Tetragonal CoRu2Fe from first principles

CoRu2Fe was derived from CoPt2Cu (P4/mmm) by replacing Pt by Ru, then replacing Cu by Fe.

How was it computed?
Structure relaxed by PBEsol in the program VASP. Relaxed separately: the machine-learned potential PET-OMat-S.

Computing times, on virtual CPUs of a shared Intel Xeon server
Method | k-points | One run
PBEsol (VASP) | 14×14×5 | not given
PET-OMat-S | n/a | under 1 s on 1 CPU
PBEsol+DMFT (w2dynamics) | 24×24×8 | 16 min on 8 CPUs
One run is the wall time to compute the 4-atom cell from scratch, at fixed geometry with those k-points, plus any analysis of its bands, orbitals and charges, which differs between methods. DMFT's k-points and times are for primitive cells, which can have fewer atoms, and one run covers its bands and all the iterations of its loop.

In a related crystal, the spin moment per atom still moved on a denser k-mesh. In a related crystal, the magnetocrystalline anisotropy (positive for an easy axis) still moved with levels on about a quarter more k-points along each axis than its usual fine mesh. The anisotropy is the energy with the spins across an axis, as a mean over such directions, less that with them along it. Here that axis is the crystal's main axis of symmetry. It is the spin-orbit part alone, with no dipolar or shape energy, for a perfectly ordered crystal at 0 K, from the magnetic force theorem on a finer k-mesh than the one listed (in the first method, 25×25×9). In tests on 17 metals, PBEsol gave the measured sign for 16, but came within a factor of two for only 10. The spins were started parallel, and another order may lie lower.

What does the calculation predict?
Method | Formation energy (eV/atom) | Spin moment per atom (μB) | Volume per atom (Å³) | Magnetocrystalline anisotropy (positive for an easy axis), in meV/atom
PBEsol | 0.138 | 0.05 | 11.71 | 0.001
PET-OMat-S | 0.168 | n/a | 12.16 | n/a

It has no band gap in PBEsol, and the states at the Fermi level are mainly Ru d, Fe d and Co d. Dynamical mean-field theory (PBEsol+DMFT in w2dynamics; U = 7.3 eV and J = 0.88 eV on Co d; U = 6.6 eV and J = 0.82 eV on Fe d; U = 4.7 eV and J = 0.62 eV on Ru d) describes the paramagnet at 600 K. Such results depend on U and J. The paramagnet is a Fermi liquid. It has a mass enhancement of 1.6 and no large unscreened d moment.

What is known of its stability?
At 0 K, PET-OMat-S finds no imaginary vibration in a supercell of 64 atoms. In PBEsol it is unstable against its elements.

Where are the atoms?
The crystal is tetragonal, P4/mmm (No. 123), with a = 2.556 Å, c = 7.169 Å. Its sites are Co 1a (0, 0, 0); Fe 1b (0, 0, 1/2); Ru 2h (1/2, 1/2, 0.252).